Relaxed structures: AuSn

The amount of Si in AuSn was varied, by putting it in place of one Sn atom in cells of 48, 32 and 16 atoms. In each cell the atoms and the lattice relaxed.

AuSn (P63/mmc), relaxed in HSEsol:
{"group": "P6_3/mmc", "cell": {"a": 4.316, "c": 5.515}, "sites": [["Au", "2a", 0, 0, 0], ["Sn", "2c", "1/3", "2/3", 0.25]]}

Si substituting for Sn in AuSn (P63/mmc), 4.17% Si, relaxed in r2SCAN:
{"group": "R32", "cell": {"a": 15.004, "c": 16.785}, "sites": [["Au", "18f", 0.0006, 0.3365, 0.7497], ["Au", "18f", 0.001, 0.8323, 0.5835], ["Au", "18f", 0.0021, 0.8509, 0.9178], ["Au", "18f", 0.0026, 0.8316, 0.7504], ["Si", "3a", 0, 0, 0], ["Sn", "6c", 0, 0, 0.3327], ["Sn", "9d", 0, 0.4993, 0], ["Sn", "9e", 0, 0.1653, 0.5], ["Sn", "9e", 0, 0.6638, 0.5], ["Sn", "18f", 0.0018, 0.1693, 0.1716], ["Sn", "18f", 0.0056, 0.5046, 0.6678]]}

Si substituting for Sn in AuSn (P63/mmc), 4.17% Si, relaxed in PBEsol:
{"group": "R32", "cell": {"a": 14.93, "c": 16.629}, "sites": [["Au", "18f", 0.0008, 0.337, 0.7497], ["Au", "18f", 0.001, 0.8319, 0.5834], ["Au", "18f", 0.0021, 0.8514, 0.9176], ["Au", "18f", 0.0027, 0.8318, 0.7502], ["Si", "3a", 0, 0, 0], ["Sn", "6c", 0, 0, 0.3332], ["Sn", "9d", 0, 0.4991, 0], ["Sn", "9e", 0, 0.1652, 0.5], ["Sn", "9e", 0, 0.6633, 0.5], ["Sn", "18f", 0.0019, 0.1696, 0.1721], ["Sn", "18f", 0.0061, 0.5052, 0.6678]]}

Si substituting for Sn in AuSn (P63/mmc), 4.17% Si, relaxed in HSE06:
{"group": "R32", "cell": {"a": 15.009, "c": 16.763}, "sites": [["Au", "18f", 0.0007, 0.832, 0.5834], ["Au", "18f", 0.001, 0.3367, 0.7497], ["Au", "18f", 0.0025, 0.8516, 0.9177], ["Au", "18f", 0.0028, 0.8316, 0.7503], ["Si", "3a", 0, 0, 0], ["Sn", "6c", 0, 0, 0.3329], ["Sn", "9d", 0, 0.499, 0], ["Sn", "9e", 0, 0.1652, 0.5], ["Sn", "9e", 0, 0.6633, 0.5], ["Sn", "18f", 0.0021, 0.1696, 0.1722], ["Sn", "18f", 0.0059, 0.505, 0.6682]]}

Si substituting for Sn in AuSn (P63/mmc), 4.17% Si, relaxed in HSEsol:
{"group": "R32", "cell": {"a": 14.848, "c": 16.559}, "sites": [["Au", "18f", 0.0009, 0.8322, 0.5834], ["Au", "18f", 0.001, 0.3367, 0.7497], ["Au", "18f", 0.002, 0.8504, 0.9176], ["Au", "18f", 0.0025, 0.8316, 0.7503], ["Si", "3a", 0, 0, 0], ["Sn", "6c", 0, 0, 0.3332], ["Sn", "9d", 0, 0.499, 0], ["Sn", "9e", 0, 0.1654, 0.5], ["Sn", "9e", 0, 0.6637, 0.5], ["Sn", "18f", 0.0017, 0.1692, 0.1718], ["Sn", "18f", 0.0057, 0.5049, 0.6679]]}

Si substituting for Sn in AuSn (P63/mmc), 6.25% Si, relaxed in r2SCAN:
{"group": "P-6m2", "cell": {"a": 8.658, "c": 11.179}, "sites": [["Au", "2h", "1/3", "2/3", 0.1257], ["Au", "2h", "1/3", "2/3", 0.3766], ["Au", "6n", 0.3079, 0.1539, 0.122], ["Au", "6n", 0.3389, 0.1694, 0.373], ["Si", "1a", 0, 0, 0], ["Sn", "1b", 0, 0, 0.5], ["Sn", "2i", "2/3", "1/3", 0.2365], ["Sn", "3j", 0.5004, 0.0007, 0], ["Sn", "3k", 0.5017, 0.0034, 0.5], ["Sn", "6n", 0.1674, 0.3348, 0.2531]]}

Si substituting for Sn in AuSn (P63/mmc), 6.25% Si, relaxed in PBEsol:
{"group": "P-6m2", "cell": {"a": 8.617, "c": 11.071}, "sites": [["Au", "2h", "1/3", "2/3", 0.1254], ["Au", "2h", "1/3", "2/3", 0.3764], ["Au", "6n", 0.3076, 0.1538, 0.1222], ["Au", "6n", 0.339, 0.1695, 0.3731], ["Si", "1a", 0, 0, 0], ["Sn", "1b", 0, 0, 0.5], ["Sn", "2i", "2/3", "1/3", 0.2364], ["Sn", "3j", 0.5009, 0.0018, 0], ["Sn", "3k", 0.5015, 0.0031, 0.5], ["Sn", "6n", 0.1675, 0.335, 0.2533]]}

Si substituting for Sn in AuSn (P63/mmc), 6.25% Si, relaxed in HSE06:
{"group": "P-6m2", "cell": {"a": 8.667, "c": 11.148}, "sites": [["Au", "2h", "1/3", "2/3", 0.1255], ["Au", "2h", "1/3", "2/3", 0.3764], ["Au", "6n", 0.306, 0.153, 0.1222], ["Au", "6n", 0.3402, 0.1701, 0.3731], ["Si", "1a", 0, 0, 0], ["Sn", "1b", 0, 0, 0.5], ["Sn", "2i", "2/3", "1/3", 0.2339], ["Sn", "3j", 0.501, 0.0019, 0], ["Sn", "3k", 0.5013, 0.0026, 0.5], ["Sn", "6n", 0.1675, 0.3351, 0.2541]]}

Si substituting for Sn in AuSn (P63/mmc), 6.25% Si, relaxed in HSEsol:
{"group": "P-6m2", "cell": {"a": 8.574, "c": 11.023}, "sites": [["Au", "2h", "1/3", "2/3", 0.1253], ["Au", "2h", "1/3", "2/3", 0.3762], ["Au", "6n", 0.3066, 0.1533, 0.1224], ["Au", "6n", 0.3403, 0.1701, 0.3731], ["Si", "1a", 0, 0, 0], ["Sn", "1b", 0, 0, 0.5], ["Sn", "2i", "2/3", "1/3", 0.2347], ["Sn", "3j", 0.5011, 0.0021, 0], ["Sn", "3k", 0.5011, 0.0023, 0.5], ["Sn", "6n", 0.1675, 0.3349, 0.254]]}

Si substituting for Sn in AuSn (P63/mmc), 12.5% Si, relaxed in r2SCAN:
{"group": "Fmm2", "cell": {"a": 8.675, "b": 11.172, "c": 14.748}, "sites": [["Au", "8c", 0, 0.1207, 0.1124], ["Au", "8c", 0, 0.1279, 0.6282], ["Au", "16e", 0.2227, 0.124, 0.8796], ["Si", "4a", 0, 0, 0.9553], ["Sn", "4a", 0, 0, 0.4562], ["Sn", "8b", 0.25, 0.25, 0.0439], ["Sn", "8c", 0, 0.2291, 0.2927], ["Sn", "8d", 0.2484, 0, 0.7078]]}

Si substituting for Sn in AuSn (P63/mmc), 12.5% Si, relaxed in PBEsol:
{"group": "Fmm2", "cell": {"a": 8.63, "b": 11.068, "c": 14.669}, "sites": [["Au", "8c", 0, 0.121, 0.112], ["Au", "8c", 0, 0.1275, 0.6285], ["Au", "16e", 0.2222, 0.1242, 0.8796], ["Si", "4a", 0, 0, 0.9557], ["Sn", "4a", 0, 0, 0.4559], ["Sn", "8b", 0.25, 0.25, 0.044], ["Sn", "8c", 0, 0.2282, 0.2924], ["Sn", "8d", 0.2494, 0, 0.7081]]}

Si substituting for Sn in AuSn (P63/mmc), 12.5% Si, relaxed in HSE06:
{"group": "Fmm2", "cell": {"a": 8.71, "b": 11.143, "c": 14.72}, "sites": [["Au", "8c", 0, 0.1211, 0.1118], ["Au", "8c", 0, 0.1276, 0.6287], ["Au", "16e", 0.2202, 0.1243, 0.8796], ["Si", "4a", 0, 0, 0.9557], ["Sn", "4a", 0, 0, 0.455], ["Sn", "8b", 0.25, 0.25, 0.0445], ["Sn", "8c", 0, 0.2257, 0.2931], ["Sn", "8d", 0.2495, 0, 0.7074]]}

Si substituting for Sn in AuSn (P63/mmc), 12.5% Si, relaxed in HSEsol:
{"group": "Fmm2", "cell": {"a": 8.578, "b": 11.013, "c": 14.632}, "sites": [["Au", "8c", 0, 0.1212, 0.1124], ["Au", "8c", 0, 0.1276, 0.6289], ["Au", "16e", 0.2227, 0.1243, 0.8793], ["Si", "4a", 0, 0, 0.9559], ["Sn", "4a", 0, 0, 0.4563], ["Sn", "8b", 0.25, 0.25, 0.0436], ["Sn", "8c", 0, 0.2274, 0.2925], ["Sn", "8d", 0.2497, 0, 0.708]]}
